Relaxed structures: CaZnIn

In CaZnIn, every Ca atom was replaced by Li, Mg, Sr or Y. Each began in the structure of CaZnIn, and the atoms and the lattice relaxed within its symmetry.

CaZnIn (C2/m), relaxed in PBEsol (VASP):
{"group": "C2/m", "cell": {"a": 10.849, "b": 4.603, "c": 7.365, "beta": 131.22}, "sites": [["Ca", "4i", 0.0462, 0, 0.2999], ["In", "4i", 0.173, 0.5, 0.1113], ["Zn", "4i", 0.1512, 0.5, 0.6944]]}

SrZnIn (C2/m), held on the lattice of CaZnIn, relaxed in PBEsol (VASP):
{"group": "C2/m", "cell": {"a": 10.85, "b": 4.602, "c": 7.367, "beta": 131.22}, "sites": [["In", "4i", 0.1722, 0.5, 0.1068], ["Sr", "4i", 0.0493, 0, 0.3024], ["Zn", "4i", 0.1524, 0.5, 0.7006]]}
